Relaxed structures from a DFT study of Si on O's site in ZnInGaO4 (R3m)

They can include metastable forms and reference structures, such as a clean host or a free molecule. Learned potentials proposed many of the starting structures, and made any amorphous part.

A periodic cell (Ga9In9O35SiZn9, charge +1, atomic moments summing to 0.7 μB), relaxed in r2SCAN:
63
Lattice="-4.966 -8.6013 0 4.966 -8.6013 0 -1.6553 -4.7785 8.5883" pbc="T T T"
Zn -1.617 -14.31 0.015
Zn 1.553 -14.332 0.032
Zn 3.252 -11.378 0.024
Zn -4.916 -8.629 0.028
Zn 1.652 -8.648 0.014
Zn -0.045 -5.706 0.018
Si 1.116 -12.113 0.502
O 1.652 -6.688 0.517
O -0.036 -15.372 0.604
O -1.8 -12.372 0.557
O -3.253 -9.59 0.557
O -0.117 -9.464 0.554
O 3.364 -9.485 0.601
O -1.72 -6.645 0.576
O -0.079 -3.785 0.576
O 0.318 -11.651 2.187
Ga 0.034 -15.323 2.541
O -1.624 -14.336 2.514
Ga -1.627 -12.442 2.48
Ga -3.267 -9.58 2.538
Ga 0.031 -9.573 2.478
Ga 3.355 -9.569 2.538
O 1.672 -8.625 2.508
Ga 1.665 -6.693 2.457
O 0.007 -5.734 2.458
O 0.059 -17.236 2.557
O 1.704 -14.34 2.576
O -3.286 -11.486 2.565
O 3.334 -11.506 2.577
O -1.625 -8.613 2.565
Ga -1.622 -6.715 2.55
Ga 0.036 -3.834 2.55
Ga 1.846 -12.537 2.945
O -3.323 -15.285 4.388
O -1.5 -12.358 4.398
O 0.023 -9.723 4.395
O -1.608 -18.218 4.477
O 0.078 -15.301 4.479
O -4.947 -12.445 4.498
O -3.271 -9.577 4.491
O -1.624 -6.695 4.497
O 1.69 -12.444 4.727
In -1.615 -14.311 5.368
In 1.651 -8.648 5.368
In 0.032 -17.22 5.538
In -3.263 -11.484 5.505
In -1.61 -8.633 5.503
In 0.037 -5.756 5.532
In 1.699 -14.396 5.694
In 0.027 -11.478 5.748
In 3.384 -11.47 5.694
O -1.728 -16.204 6.41
O -3.237 -13.407 6.56
O -0.023 -13.439 6.64
O -4.888 -10.527 6.629
O -1.65 -10.513 6.63
O 1.699 -10.457 6.643
O -3.254 -7.705 6.625
O 0.065 -7.692 6.565
O -1.578 -4.82 6.66
Zn -2.379 -15.836 8.151
Zn -3.393 -13.24 8.52
Zn -0.168 -7.642 8.522

A periodic cell (Ga9In9O35SiZn9, charge +3, atomic moments summing to 0.6 μB), relaxed in r2SCAN:
63
Lattice="-4.966 -8.6013 0 4.966 -8.6013 0 -1.6553 -4.7785 8.5883" pbc="T T T"
Zn 1.614 -8.614 0.049
Zn -1.639 -14.31 0.058
Zn 1.679 -14.205 0.061
Zn -4.872 -8.528 0.079
O 1.639 -6.671 0.518
O 0.045 -15.231 0.572
O -1.622 -12.349 0.584
O -3.256 -9.594 0.562
O -0.131 -9.502 0.581
O 3.362 -9.53 0.568
O -1.697 -6.675 0.587
O 0.053 -3.799 0.589
Si 1.624 -11.799 0.894
O 0.416 -11.62 2.229
O 2.939 -11.629 2.205
O 1.652 -8.609 2.448
O 0.008 -17.217 2.48
Ga -0.005 -15.309 2.528
O -1.655 -14.338 2.481
O 1.661 -14.323 2.504
Ga -1.649 -12.446 2.503
Ga -3.291 -9.584 2.51
Ga 0.004 -9.543 2.517
Ga 3.301 -9.545 2.52
Ga -1.645 -6.714 2.544
Ga 1.642 -6.685 2.472
O -0.013 -5.741 2.481
Ga 0.027 -3.864 2.522
O -3.299 -11.503 2.571
O -1.647 -8.607 2.624
Ga 1.692 -12.658 3.204
O -3.334 -15.297 4.406
O -1.487 -12.358 4.396
O 0.026 -9.725 4.412
O 3.305 -9.697 4.412
O -0.154 -3.767 4.419
O 0.05 -15.28 4.465
O -3.337 -9.577 4.45
O -1.703 -6.634 4.487
O 1.657 -12.42 4.915
In -1.653 -14.311 5.398
In -1.63 -8.63 5.396
In 1.632 -8.643 5.411
In -0.017 -17.23 5.473
In -3.319 -11.468 5.462
In -0.015 -5.737 5.504
In 1.641 -14.397 5.765
In -0.041 -11.451 5.842
In 3.356 -11.447 5.835
O -1.696 -16.252 6.445
O -3.307 -13.357 6.506
O -0.003 -7.685 6.541
O -1.729 -10.473 6.616
O -3.288 -7.738 6.57
O -0.093 -13.453 6.686
O -4.914 -10.46 6.666
O 1.66 -10.414 6.692
O -1.596 -4.838 6.716
Zn -2.09 -15.934 8.234
Zn -2.818 -7.393 8.34
Zn -3.397 -13.271 8.476
Zn 0.028 -7.65 8.496
Zn -1.706 -10.512 8.584

A periodic cell (Ga9In9O35SiZn9), relaxed in r2SCAN:
63
Lattice="-4.966 -8.6013 0 4.966 -8.6013 0 -1.6553 -4.7785 8.5883" pbc="T T T"
Zn -0.13 -11.395 0.101
Zn -3.328 -5.868 0.167
Zn -1.547 -2.78 0.162
O 1.655 -12.42 0.301
O -0.122 -15.331 0.36
O -3.343 -9.538 0.361
O 3.289 -9.428 0.362
O -1.72 -12.45 0.527
O -0.01 -9.49 0.526
O 1.645 -6.684 0.495
O -1.619 -6.746 0.564
O 0.064 -3.822 0.565
Ga -0.193 -15.447 2.259
Ga -3.35 -9.526 2.253
Ga 3.345 -9.307 2.261
O 1.541 -14.362 2.389
O 0.024 -11.482 2.379
O 3.278 -11.347 2.393
Ga -1.658 -12.413 2.509
Ga 1.682 -12.435 2.497
O -3.248 -11.418 2.529
Ga -0.01 -9.561 2.508
O -1.661 -8.673 2.528
O 1.6 -8.601 2.544
Ga -1.7 -6.733 2.511
Ga 1.636 -6.677 2.467
O -0.022 -5.717 2.512
Ga 0.019 -3.753 2.512
O -1.68 -14.289 2.551
Si 0.138 -17.29 3.84
O -3.286 -15.309 4.427
O -4.946 -12.378 4.43
O 1.685 -12.44 4.43
O -1.684 -6.73 4.428
O -1.633 -12.403 4.461
O -0.005 -9.586 4.459
O -1.237 -18.015 4.641
O 0.081 -15.73 4.626
O -3.62 -9.383 4.893
In -1.644 -14.379 5.446
In 0.018 -5.745 5.442
In 1.667 -14.386 5.489
In 0.016 -11.478 5.503
In 3.36 -11.454 5.497
In -1.654 -8.601 5.549
In 1.699 -8.591 5.453
In -3.311 -11.471 5.555
O -1.63 -4.795 6.445
O -3.295 -13.407 6.52
O -0.003 -13.446 6.478
O 1.705 -10.48 6.481
O 0.029 -7.646 6.52
In 0.041 -17.228 6.598
O -1.652 -10.512 6.589
O -1.775 -16.174 6.702
O -4.97 -10.736 6.79
O -3.124 -7.528 6.783
Zn -1.663 -4.769 8.343
Zn -0.072 -13.339 8.442
Zn 1.584 -10.471 8.442
Zn -3.292 -13.368 8.458
Zn -0.002 -7.666 8.457
Zn -1.686 -10.492 8.576

A periodic cell (Ga9In9O35SiZn9, charge +2), relaxed in r2SCAN:
63
Lattice="-4.966 -8.6013 0 4.966 -8.6013 0 -1.6553 -4.7785 8.5883" pbc="T T T"
Zn -3.223 -5.846 0.068
Zn -1.514 -2.889 0.069
Zn -0.172 -11.371 0.215
O 1.628 -12.409 0.274
O -0.014 -15.332 0.355
O 3.34 -9.526 0.359
O -3.353 -9.534 0.542
O 1.678 -6.704 0.529
O -1.748 -12.48 0.594
O 0.003 -9.451 0.593
O -1.569 -6.738 0.568
O 0.084 -3.877 0.568
Ga 0.101 -15.359 2.237
Ga 3.422 -9.612 2.241
O 1.679 -14.269 2.371
O 0.01 -11.474 2.406
O 3.266 -11.521 2.372
Ga -3.147 -9.652 2.384
O -1.544 -14.4 2.544
Ga -1.639 -12.506 2.544
Ga 1.644 -12.417 2.528
Ga 0.079 -9.53 2.542
O 1.769 -8.666 2.546
Ga -1.627 -6.698 2.509
Ga 1.725 -6.73 2.501
Ga 0.022 -3.844 2.509
O -3.257 -11.491 2.593
O -1.609 -8.636 2.588
O 0.049 -5.763 2.561
Si -0.177 -17.098 3.864
O -3.706 -9.326 4.218
O -5.007 -12.359 4.43
O -1.734 -6.688 4.43
O -3.291 -15.303 4.456
O -1.647 -12.44 4.475
O 1.647 -12.419 4.459
O 0.016 -9.557 4.473
O -1.358 -17.886 4.816
O -0.087 -15.685 4.82
In -0.017 -5.725 5.433
In 1.631 -14.362 5.541
In -3.346 -11.472 5.476
In -0.003 -11.467 5.521
In 3.322 -11.435 5.543
In -1.672 -8.57 5.476
In -1.71 -14.341 5.567
In 1.633 -8.553 5.565
O -0.02 -13.408 6.541
O -1.736 -10.465 6.496
O 1.668 -10.481 6.54
O -1.653 -4.78 6.479
In -0.135 -17.125 6.64
O -3.375 -13.355 6.557
O -0.054 -7.602 6.555
O -4.9 -10.614 6.677
O -3.19 -7.651 6.679
O -1.934 -16.086 6.847
Zn -1.632 -4.793 8.374
Zn -3.29 -13.369 8.488
Zn -0.015 -13.366 8.506
Zn -1.622 -10.535 8.512
Zn 1.634 -10.506 8.505
Zn -0.001 -7.67 8.486

A periodic cell (Ga9In9O35SiZn9, charge +4), relaxed in r2SCAN:
63
Lattice="-4.966 -8.6013 0 4.966 -8.6013 0 -1.6553 -4.7785 8.5883" pbc="T T T"
Zn -0.151 -11.383 0.079
Zn -3.282 -5.934 0.136
Zn -1.472 -2.787 0.137
O 1.664 -12.427 0.343
O -3.329 -9.546 0.312
O -1.72 -12.446 0.546
O -0.012 -9.492 0.545
O 1.68 -6.703 0.516
O -0.082 -15.389 0.567
O 3.353 -9.432 0.568
O -1.585 -6.757 0.586
O 0.089 -3.847 0.586
Ga -3.349 -9.532 2.141
Ga -0.041 -15.027 2.369
O 1.661 -14.282 2.389
O 0.001 -11.469 2.377
O 3.266 -11.494 2.393
Ga 3.064 -9.647 2.371
Ga -1.7 -12.357 2.519
Ga 1.631 -12.408 2.482
Ga -0.079 -9.552 2.518
Ga -1.628 -6.729 2.52
Ga 1.65 -6.685 2.476
Ga 0.047 -3.822 2.521
O -1.686 -14.262 2.562
O -3.305 -11.35 2.579
O -1.752 -8.664 2.579
O 1.576 -8.609 2.563
O 0.012 -5.738 2.556
Si 0.223 -17.327 3.882
O -1.259 -18.01 4.173
O 0.076 -15.702 4.177
O -3.26 -15.32 4.436
O -4.973 -12.363 4.436
O 1.647 -12.422 4.418
O -1.71 -6.715 4.435
O -1.646 -12.4 4.457
O -0.016 -9.58 4.457
O -3.639 -9.365 4.879
In 0.006 -5.738 5.441
In -1.682 -14.342 5.482
In 1.687 -14.335 5.502
In -0.002 -11.467 5.511
In 3.323 -11.498 5.505
In 1.646 -8.575 5.482
In -3.318 -11.489 5.55
In -1.639 -8.584 5.551
O 0 -13.478 6.491
O -3.318 -13.401 6.515
O 1.74 -10.462 6.49
O 0.017 -7.628 6.516
O -1.646 -4.784 6.492
O -1.69 -16.227 6.607
O -1.687 -10.494 6.573
In 0.091 -17.255 6.742
O -5.032 -10.715 6.752
O -3.168 -7.487 6.752
Zn -3.266 -13.363 8.432
Zn 0.005 -7.692 8.433
Zn -1.667 -4.772 8.379
Zn -0.049 -13.353 8.474
Zn 1.61 -10.484 8.474
Zn -1.643 -10.518 8.556

A periodic cell (Ga9In9O35SiZn9, charge +3, atomic moments summing to 0.7 μB), relaxed in r2SCAN:
63
Lattice="-4.966 -8.6013 0 4.966 -8.6013 0 -1.6553 -4.7785 8.5883" pbc="T T T"
Zn -3.235 -5.872 0.074
Zn -1.501 -2.864 0.071
Zn -0.165 -11.374 0.209
O 1.653 -12.424 0.32
O -0.033 -15.344 0.38
O 3.341 -9.503 0.379
O 1.659 -6.695 0.538
O -1.736 -12.483 0.595
O -3.349 -9.536 0.554
O 0.011 -9.46 0.597
O -1.58 -6.74 0.583
O 0.076 -3.866 0.582
Ga 0.028 -15.306 2.244
Ga 3.341 -9.569 2.241
O 1.638 -14.306 2.401
O 0.018 -11.479 2.408
O 3.278 -11.463 2.403
Ga -3.105 -9.675 2.382
Ga -1.635 -12.494 2.547
Ga 1.656 -12.422 2.516
Ga 0.072 -9.541 2.549
Ga -1.631 -6.702 2.519
Ga 1.692 -6.712 2.507
Ga 0.022 -3.837 2.519
O -1.577 -14.391 2.561
O -3.256 -11.496 2.595
O -1.603 -8.635 2.597
O 1.743 -8.643 2.564
O 0.03 -5.751 2.578
Si -0.162 -17.118 3.902
O -3.704 -9.333 4.201
O -4.997 -12.357 4.439
O 1.661 -12.428 4.445
O -1.731 -6.699 4.438
O -3.288 -15.308 4.464
O -1.64 -12.438 4.476
O 0.019 -9.566 4.478
O -1.362 -17.919 4.737
O -0.065 -15.663 4.712
In -0.011 -5.729 5.439
In 1.647 -14.354 5.536
In -3.336 -11.486 5.494
In 0.003 -11.472 5.514
In 3.321 -11.456 5.541
In -1.655 -8.573 5.493
In -1.706 -14.338 5.561
In 1.629 -8.558 5.566
O -0.011 -13.422 6.531
O -1.738 -10.466 6.505
O 1.682 -10.485 6.533
O -1.645 -4.787 6.491
O -3.365 -13.365 6.565
O -0.044 -7.606 6.566
In -0.109 -17.146 6.675
O -4.914 -10.617 6.678
O -3.203 -7.641 6.673
O -1.887 -16.111 6.819
Zn -1.619 -4.798 8.383
Zn -3.28 -13.372 8.493
Zn -0.032 -13.345 8.491
Zn -1.644 -10.521 8.517
Zn 1.607 -10.504 8.493
Zn 0.004 -7.677 8.495

A periodic cell (Ga9In9O35SiZn9, charge +6), relaxed in r2SCAN:
63
Lattice="-4.966 -8.6013 0 4.966 -8.6013 0 -1.6553 -4.7785 8.5883" pbc="T T T"
Zn 3.239 -5.634 0.015
O -0.511 -3.865 0.03
Zn 0.001 -17.096 0.052
Zn 1.556 -14.404 0.198
Zn 0.12 -11.508 0.22
Zn 0.026 -5.814 0.178
O -1.643 -12.32 0.483
Zn 3.258 -11.04 0.487
O 0.001 -9.563 0.523
O -3.346 -9.522 0.498
O -0.109 -15.212 0.603
O -1.704 -6.7 0.566
O 1.664 -6.644 0.619
O 3.255 -9.222 0.706
O -3.492 -11.542 2.24
O 0.107 -11.51 2.329
O 1.619 -14.17 2.4
Ga -1.708 -12.344 2.446
Ga -3.315 -9.563 2.385
Ga -0.058 -15.153 2.535
O 3.261 -11.382 2.512
Ga -0.017 -9.545 2.467
Ga -1.687 -6.611 2.516
O -0.031 -5.595 2.454
O -1.715 -14.229 2.636
Ga 3.236 -9.375 2.641
O -1.647 -8.543 2.583
Ga 1.618 -6.611 2.578
O -0.01 -17.1 2.688
O 1.565 -8.518 2.695
Ga -0.082 -3.769 2.81
Ga 1.661 -12.371 2.862
O -3.252 -9.701 4.285
O -1.646 -12.19 4.403
O -0.053 -9.698 4.434
O -0.017 -15.148 4.523
O -1.717 -6.515 4.453
O -1.704 -18.1 4.622
O -3.312 -15.25 4.569
O -5.072 -12.304 4.661
O 1.657 -12.349 4.671
In 0.108 -17.185 5
In -1.639 -8.522 5.148
In -1.69 -14.111 5.324
In 1.485 -8.599 5.417
In -3.32 -11.46 5.537
In 1.636 -14.273 5.679
In -0.03 -11.421 5.658
In -0.04 -5.696 5.693
In 3.266 -11.383 5.777
O -3.362 -7.801 6.4
O -0.093 -7.674 6.527
O -3.273 -13.34 6.575
O -0.105 -13.324 6.61
O 1.594 -10.383 6.651
O -4.635 -10.158 6.717
O -1.694 -4.72 6.707
O -2.097 -10.171 6.752
Si -3.371 -9.108 7.444
O 0.261 -17.152 8.535
Zn -3.305 -13.377 8.534
Zn -0.088 -7.649 8.499
Zn -0.095 -13.275 8.561

A periodic cell (Ga9In9O35SiZn9, charge +2), relaxed in r2SCAN:
63
Lattice="-4.966 -8.6013 0 4.966 -8.6013 0 -1.6553 -4.7785 8.5883" pbc="T T T"
Zn -1.491 -2.781 0.148
Zn -3.285 -5.898 0.166
O 1.7 -12.434 0.438
O -0.091 -15.321 0.55
O -3.368 -9.494 0.533
O 3.316 -9.451 0.542
O 1.633 -6.683 0.543
O -1.755 -12.423 0.575
O -0.063 -9.544 0.551
O -1.574 -6.726 0.622
O 0.042 -3.879 0.631
Ga -0.052 -15.174 2.418
O 1.637 -14.308 2.414
O 3.276 -11.444 2.445
Ga -3.268 -9.561 2.421
Ga 3.202 -9.551 2.423
Ga -1.686 -12.379 2.522
Ga 1.62 -12.396 2.486
O -0.015 -11.457 2.495
O -3.328 -11.415 2.535
O 1.605 -8.589 2.466
Ga 1.639 -6.687 2.515
O -1.695 -14.287 2.553
Ga -0.02 -9.555 2.557
O -1.669 -8.617 2.58
Ga -1.641 -6.694 2.56
O 0.011 -5.734 2.643
Ga 0.004 -3.82 2.563
O -0.023 -17.167 2.673
O -1.521 -18.051 4.374
O -0.024 -15.426 4.371
O 1.649 -12.427 4.448
O -3.524 -9.421 4.418
Si -0.044 -17.164 4.486
O -3.256 -15.334 4.503
O -1.695 -12.366 4.473
O -4.99 -12.349 4.474
O 0.03 -9.495 4.517
O -1.732 -6.678 4.469
In -1.699 -14.275 5.495
In -0.011 -11.433 5.485
In -0.02 -5.713 5.48
In 1.649 -14.327 5.588
In 3.305 -11.45 5.557
In -3.364 -11.43 5.588
In -1.683 -8.555 5.561
In 1.663 -8.519 5.753
O -1.662 -4.753 6.548
O -3.341 -13.37 6.574
O -0.048 -13.416 6.551
O -1.706 -10.467 6.565
O 1.662 -10.522 6.576
O -0.073 -7.568 6.618
O -4.993 -10.735 6.796
O -3.11 -7.497 6.788
In -0.153 -17.106 6.913
Zn -2.114 -16.032 8.303
Zn -0.072 -13.366 8.547
Zn -3.336 -13.344 8.52
Zn 3.288 -13.349 8.453
Zn -1.654 -10.51 8.538
Zn 1.594 -10.491 8.542
Zn -0.082 -7.614 8.56

A periodic cell (Ga25In25O99SiZn25, charge +2), relaxed in r2SCAN:
175
Lattice="-8.2766 -4.7785 8.5883 0 9.557 8.5883 -8.2766 4.7785 -8.5883" pbc="T T T"
Ga -9.917 3.835 -6.079
Ga -6.657 3.844 -6.09
O -8.288 4.865 -6.145
Ga -8.28 6.673 -5.791
O -9.913 3.842 -4.114
O -6.653 3.849 -4.119
O -8.277 6.695 -3.958
In -13.218 1.888 -3.083
In -9.931 1.909 -3.058
In -6.632 1.914 -3.06
In -3.347 1.882 -3.098
In -11.591 4.774 -3.051
In -4.966 4.774 -3.06
In -8.275 10.48 -3.061
In -8.281 4.752 -2.943
In -9.95 7.639 -2.893
In -6.604 7.642 -2.895
O -8.283 2.835 -1.968
O -11.625 2.863 -1.996
O -4.935 2.865 -2.003
O -9.961 5.699 -1.931
O -6.595 5.699 -1.935
O -8.278 8.607 -1.925
Zn -11.55 2.869 -0.026
Zn -8.277 2.867 -0.002
Zn -5 2.872 -0.034
Zn -9.944 5.726 0.041
Zn -6.608 5.727 0.038
Zn -8.277 8.603 0.041
Zn -9.943 11.422 -0.004
Zn -6.63 11.431 -0.017
Zn -14.695 2.962 0.252
Zn -1.856 2.967 0.25
O -9.927 1.906 0.542
O -6.623 1.909 0.54
O -13.167 1.863 0.595
O -3.387 1.87 0.596
O -11.62 4.763 0.561
O -8.276 4.774 0.552
O -4.934 4.762 0.56
O -9.944 7.647 0.556
O -6.61 7.647 0.556
O -8.282 10.515 0.569
Ga -8.279 -0.89 2.437
O -14.976 2.806 2.369
O -1.58 2.811 2.369
Ga -11.587 -0.964 2.493
Ga -4.977 -0.964 2.502
O -13.243 -0.032 2.54
O -9.958 0.015 2.475
O -6.604 0.017 2.477
O -3.324 -0.028 2.54
Ga -9.936 1.928 2.506
Ga -6.615 1.93 2.503
O -11.596 2.867 2.524
O -8.276 2.867 2.49
O -4.957 2.872 2.533
Ga -11.592 4.777 2.531
Ga -8.277 4.779 2.522
Ga -4.962 4.781 2.527
O -9.938 5.728 2.487
O -6.617 5.73 2.489
Ga -13.241 7.637 2.537
Ga -9.935 7.644 2.524
Ga -6.615 7.646 2.522
Ga -3.306 7.644 2.55
O -11.594 8.6 2.518
O -8.276 8.6 2.501
O -4.955 8.604 2.52
Ga -11.569 10.512 2.516
Ga -8.279 10.515 2.527
Ga -4.999 10.518 2.506
O -9.927 11.485 2.506
O -6.638 11.496 2.497
Ga -13.22 1.876 2.563
Ga -3.335 1.88 2.564
Ga -14.902 4.804 2.571
Ga -1.647 4.81 2.571
O -13.239 5.733 2.564
O -3.314 5.739 2.566
O -8.281 -0.871 4.385
O -11.52 -0.996 4.494
O -5.038 -0.995 4.498
O -13.289 1.921 4.478
O -9.933 1.947 4.454
O -6.624 1.949 4.451
O -3.264 1.919 4.479
O -14.9 4.692 4.481
O -1.652 4.692 4.48
O -11.578 4.778 4.478
O -8.278 4.795 4.462
O -4.974 4.784 4.474
O -9.937 7.646 4.465
O -6.616 7.648 4.461
O -13.285 7.661 4.497
O -3.251 7.67 4.504
O -11.573 10.516 4.46
O -8.281 10.516 4.467
O -4.995 10.521 4.451
In -9.924 0.074 5.503
In -6.633 0.078 5.498
In -11.59 2.881 5.544
In -8.275 2.909 5.539
In -4.966 2.882 5.531
In -13.238 5.722 5.515
In -9.934 5.742 5.543
In -6.621 5.749 5.538
In -3.317 5.728 5.517
In -11.599 8.603 5.52
In -8.274 8.607 5.523
In -4.954 8.604 5.514
In -14.939 8.559 5.65
In -1.597 8.575 5.715
O -11.589 0.958 6.584
O -8.277 0.991 6.586
O -4.967 0.963 6.581
O -13.211 3.83 6.625
O -9.934 3.83 6.606
O -6.615 3.836 6.594
O -3.345 3.826 6.624
O -14.887 6.602 6.605
O -1.667 6.584 6.617
O -11.598 6.706 6.582
O -8.279 6.703 6.572
O -4.958 6.707 6.583
O -13.275 9.607 6.613
O -9.945 9.555 6.587
O -6.613 9.561 6.585
O -3.306 9.618 6.621
O -9.758 -1.66 6.866
O -6.784 -1.667 6.862
Si -8.274 -2.441 6.996
O -8.278 -2.985 8.54
Zn -6.61 3.787 8.549
Zn -11.622 6.697 8.534
Zn -8.279 6.687 8.504
Zn -4.94 6.7 8.533
Zn -9.954 9.559 8.542
Zn -6.608 9.562 8.539
Zn -11.602 0.988 8.558
Zn -8.276 0.973 8.554
Zn -4.953 0.98 8.55
Zn -13.234 3.824 8.593
Zn -9.937 3.781 8.57
Zn -3.32 3.821 8.592
Zn -13.263 9.529 8.575
Zn -3.314 9.532 8.586
O -11.602 2.861 9.149
O -8.266 2.856 9.119
O -4.957 2.856 9.147
O -13.251 5.731 9.138
O -9.933 5.748 9.074
O -6.626 5.741 9.075
O -3.321 5.725 9.145
O -14.935 8.596 9.107
O -11.6 8.602 9.116
O -8.28 8.581 9.117
O -4.971 8.598 9.123
O -1.65 8.587 9.123
O -9.935 0.085 9.209
O -6.618 0.079 9.209
O -9.926 3.793 10.997
O -6.619 3.792 11.021
Ga -10.028 5.674 10.97
Ga -6.53 5.674 10.972
O -11.621 6.7 11.048
Ga -8.275 2.867 11.098
O -8.276 6.645 11.15
O -4.941 6.7 11.055
O -8.273 0.966 11.159
O -10.123 5.599 12.939
O -6.44 5.603 12.948
O -8.281 2.885 13.056
In -8.284 6.525 13.306
Zn -8.3 4.419 16.728

A periodic cell (Ga25In25O99SiZn25, charge +4), relaxed in r2SCAN:
175
Lattice="-8.2766 -4.7785 8.5883 0 9.557 8.5883 -8.2766 4.7785 -8.5883" pbc="T T T"
Zn -8.436 4.875 -8.233
O -8.277 4.782 -6.138
Ga -9.975 3.797 -6.005
Ga -6.602 3.818 -5.997
Ga -8.274 6.745 -6.004
O -9.917 3.828 -4.094
O -6.626 3.829 -4.093
O -8.27 6.68 -4.094
In -11.589 4.78 -3.051
In -9.931 7.651 -3.051
In -13.208 1.899 -2.978
In -9.928 1.918 -3.019
In -6.626 1.917 -2.989
In -3.324 1.923 -3.013
In -8.28 4.784 -2.976
In -4.971 4.784 -2.989
In -6.623 7.645 -3.018
In -8.245 10.495 -2.976
O -11.581 2.879 -1.962
O -8.283 2.869 -1.958
O -4.965 2.869 -1.955
O -9.953 5.75 -1.977
O -6.623 5.744 -1.958
O -8.281 8.596 -1.962
Zn -9.896 0.011 0.004
Zn -3.362 0.016 -0.001
Zn -11.564 2.903 0.007
Zn -8.285 2.873 0.01
Zn -4.974 2.874 0.015
Zn -1.69 2.91 -0.001
Zn -9.946 5.746 -0.015
Zn -6.629 5.742 0.011
Zn -8.291 8.568 0.008
Zn -4.955 8.569 0.004
Zn -13.08 0.072 0.163
Zn -6.594 11.305 0.165
O -6.628 1.899 0.546
O -8.299 4.793 0.545
O -4.957 4.793 0.546
O -9.947 1.908 0.563
O -3.299 1.909 0.563
O -13.248 1.974 0.583
O -11.615 4.811 0.564
O -9.969 7.659 0.563
O -6.622 7.664 0.563
O -8.325 10.493 0.581
Ga -13.14 7.59 2.252
O -13.235 -0.005 2.444
O -6.608 11.472 2.443
Ga -8.277 -0.936 2.517
Ga -4.973 -0.947 2.528
O -9.921 0.004 2.526
O -6.622 -0.006 2.515
O -3.328 -0.003 2.528
Ga -9.935 1.919 2.524
Ga -6.626 1.917 2.499
Ga -3.315 1.916 2.527
O -14.899 2.912 2.539
O -11.589 2.887 2.525
O -8.283 2.872 2.495
O -4.965 2.869 2.489
O -1.659 2.889 2.529
Ga -14.901 4.805 2.528
Ga -11.59 4.785 2.528
Ga -8.286 4.786 2.498
Ga -4.972 4.783 2.499
Ga -1.664 4.785 2.528
O -9.951 5.748 2.523
O -6.627 5.741 2.495
O -3.304 5.741 2.515
O -13.253 5.777 2.519
Ga -9.936 7.649 2.527
Ga -6.627 7.647 2.523
Ga -3.325 7.64 2.516
O -11.625 8.594 2.518
O -8.292 8.598 2.524
O -4.962 8.593 2.525
Ga -11.605 10.506 2.528
O -9.966 11.452 2.539
Ga -11.553 -0.977 2.568
Ga -13.244 1.938 2.554
Ga -8.295 10.506 2.553
Ga -4.928 10.497 2.568
O -6.627 1.906 4.435
O -8.302 4.796 4.432
O -4.961 4.79 4.434
O -13.505 7.801 4.434
O -11.601 -0.955 4.497
O -8.281 -0.978 4.469
O -4.979 -1.02 4.482
O -13.261 1.899 4.483
O -9.956 1.915 4.465
O -3.303 1.91 4.466
O -14.903 4.839 4.498
O -11.668 4.828 4.474
O -1.603 4.827 4.481
O -10.012 7.695 4.474
O -6.634 7.669 4.464
O -3.29 7.665 4.468
O -11.637 10.493 4.496
O -8.272 10.539 4.482
O -4.971 10.528 4.496
In -8.291 -2.822 5.535
In -9.947 0.018 5.541
In -6.621 0.006 5.483
In -11.608 2.884 5.524
In -8.294 2.876 5.467
In -4.969 2.871 5.476
In -6.636 5.748 5.467
In -3.312 5.735 5.482
In -9.963 5.756 5.464
In -8.298 8.615 5.524
In -4.986 8.609 5.54
In -1.698 8.597 5.532
In -13.291 5.749 5.614
In -11.621 8.641 5.613
O -6.634 3.833 6.483
O -9.95 3.858 6.539
O -3.312 3.85 6.55
O -8.313 6.692 6.538
O -4.954 6.687 6.55
O -6.641 -1.998 6.572
O -9.924 -1.921 6.614
O -4.988 0.949 6.551
O -11.582 0.977 6.61
O -8.266 0.952 6.551
O -13.256 3.831 6.624
O -11.658 6.735 6.577
O -1.586 6.757 6.57
O -6.634 9.545 6.61
O -9.943 9.57 6.624
O -3.294 9.559 6.614
O -14.922 6.705 6.734
O -13.263 9.578 6.733
In -15.278 8.826 6.94
Zn -6.63 3.833 8.378
Zn -8.279 0.915 8.485
Zn -4.972 0.909 8.485
Zn -9.983 3.858 8.464
Zn -3.267 3.86 8.483
Zn -8.329 6.722 8.464
Zn -4.921 6.719 8.482
Zn -6.615 -1.884 8.579
Zn -11.586 0.964 8.571
Zn -11.563 6.679 8.564
Zn -1.664 6.681 8.578
Zn -6.626 9.554 8.57
O -8.272 2.892 9.002
O -4.991 2.888 8.989
O -6.633 5.727 8.999
O -9.915 0.031 9.148
O -6.629 0.026 9.139
O -3.327 5.736 9.138
O -14.894 8.606 9.085
O -4.98 8.577 9.148
O -8.281 -2.789 9.17
O -11.549 2.88 9.152
O -13.16 5.704 9.186
O -9.903 5.722 9.151
O -11.519 8.551 9.185
O -8.267 8.566 9.152
O -1.721 8.574 9.17
Ga -6.624 5.871 10.849
Ga -8.392 2.809 10.853
O -8.279 0.993 11.116
O -6.622 3.83 11.07
Ga -9.903 5.722 11.104
O -4.995 6.679 11.116
O -9.911 3.81 11.163
O -11.531 6.66 11.181
O -8.25 6.683 11.161
Si -6.614 3.824 12.761
O -8.018 3.028 13.012
O -6.627 5.438 13.015
O -9.838 5.684 13.129
